Mg2Hg3Zn3S8 (P3m1)

This crystal was modelled from Cd2Hg3Zn3S8 (P3m1; itself made from ZnS by substitution) by replacing Cd by Mg.

PBE: plane-wave DFT (VASP), gave the structure
PET-OMAD-S: machine-learned potential, relaxed for itself

Computing times, on virtual CPUs of a shared server
Method | k-points | One run
PBE (VASP) | 7×7×1 | 3.6 min on 1 CPU
PET-OMAD-S | n/a | under 1 s on 1 CPU
One run is the wall time to compute the 16-atom cell from scratch, at fixed geometry with those k-points, plus any analysis of its bands, orbitals and charges, which differs between methods.

Spin-orbit coupling is left out of the properties listed below, though the crystal holds Hg. The formation energy's elemental references include the S8 molecule.

The crystal is trigonal, P3m1 (No. 156), with a = 4.032 Å, c = 26.552 Å. Its sites are S 1b (1/3, 2/3, 0.1036), 1c (2/3, 1/3, 0.2184), 1b (1/3, 2/3, 0.3548), 1c (2/3, 1/3, 0.4701), 1b (1/3, 2/3, 0.5928), 1c (2/3, 1/3, 0.7086), 1b (1/3, 2/3, 0.8309), 1c (2/3, 1/3, 0.9668); Zn 1c (2/3, 1/3, 0.1296), 1c (2/3, 1/3, 0.3813), 1c (2/3, 1/3, 0.6200); Mg 1b (1/3, 2/3, 0.4999), 1b (1/3, 2/3, 0.7381); Hg 1b (1/3, 2/3, 0.0067), 1b (1/3, 2/3, 0.2580), 1c (2/3, 1/3, 0.8706).

Band gap (eV): PBE gives 0.43
Formation energy (eV/atom): PBE gives −0.671, PET-OMAD-S gives −0.709
Volume per atom (Å³): PBE gives 23.37, PET-OMAD-S gives 22.25
Bulk modulus (GPa): PET-OMAD-S gives 62
Harmonic-mean electron mass (m_e): PBE gives 0.117
Harmonic-mean hole mass (m_e): PBE gives 0.34

In PBE the gap is direct; the valence edge is mainly S p and Hg d; the conduction edge is mainly Hg s and S s.

At 0 K, PET-OMAD-S finds no imaginary vibration in a supercell of 64 atoms.